Relaxed structures: Li2Pd4BiAsO8

In Li2Pd4BiAsO8, every Pd atom was replaced by Cu or Pt. Each began in the structure of Li2Pd4BiAsO8, and the atoms and the lattice relaxed within its symmetry.

Li2Cu4BiAsO8 (P4mm), held on the lattice of Li2Pd4BiAsO8, relaxed in PBE (Quantum ESPRESSO):
{"group": "P4mm", "cell": {"a": 6.922, "c": 4.425}, "sites": [["As", "1a", 0, 0, 0.4018], ["Bi", "1b", 0.5, 0.5, 0.5374], ["Cu", "4d", 0.2484, 0.2484, 0.9996], ["Li", "2c", 0, 0.5, 0.5126], ["O", "4e", 0, 0.2566, 0.2132], ["O", "4f", 0.2274, 0.5, 0.7961]]}
